Monoclinic Na2Sb2S3Te from first principles

Na2Sb2S3Te was modelled from Na2Bi2S3Te (Cm; itself made from NaBiS2 by substitution) by replacing Bi by Sb.

The geometry is from PBE (GPAW, 550 eV cutoff) under symmetry constraints. Single-point runs followed with the hybrid HSE06 (VASP). Values from the machine-learned potential PET-OMat-S follow a separate relaxation.

Computing times, on virtual CPUs of a shared server
Method | k-points | One run
PBE (GPAW) | 6×6×4 | 3.8 min on 2 CPUs
MS2 (GPAW) | 6×6×4 | 5.1 min on 6 CPUs
HSE06 (VASP) | 4×4×2 | not given
PET-OMat-S | n/a | under 1 s on 1 CPU
One run is the wall time to compute the 8-atom cell from scratch, at fixed geometry with those k-points, plus any analysis of its bands, orbitals and charges, which differs between methods.

The HSE06 k-mesh misses a band edge, which was reached by a step of 0.20 eV along the PBE bands. Spin-orbit coupling is left out of the properties listed below, though the crystal holds Te. The formation energy's elemental references include the S8 molecule.

data_Na2Sb2S3Te
_symmetry_space_group_name_H-M 'Cm'
_symmetry_Int_Tables_number 8
_cell_length_a 14.211
_cell_length_b 4.086
_cell_length_c 7.286
_cell_angle_alpha 90
_cell_angle_beta 97.24
_cell_angle_gamma 90
loop_
_atom_site_label
_atom_site_fract_x
_atom_site_fract_y
_atom_site_fract_z
Na1 0.784 0 0.2758
Na2 0.2479 0 0.7712
S1 0.379 0 0.0997
S2 0.5989 0 0.837
S3 0.8828 0 0.6508
Te1 0.1233 0 0.3671
Sb1 0.9833 0 0.977
Sb2 0.5008 0 0.5214

Property | PBE | HSE06 | PET-OMat-S
Band gap (eV) | 0.88 | 1.43 | n/a
Formation energy (eV/atom) | −0.590 | n/a | −0.587
Volume per atom (Å³) | 26.23 | n/a | 26.62
Harmonic-mean electron mass (m_e) | 0.218 | n/a | n/a

In PBE the gap is indirect; the valence edge is mainly S p and Te p; the conduction edge is mainly Sb p and S s. Local-orbital LDA in the program CP2K disagrees on the volume per atom, giving 23.85 Å³.

At 0 K, PET-OMat-S finds it unstable, with imaginary vibration at the zone centre (down to 45i cm⁻¹).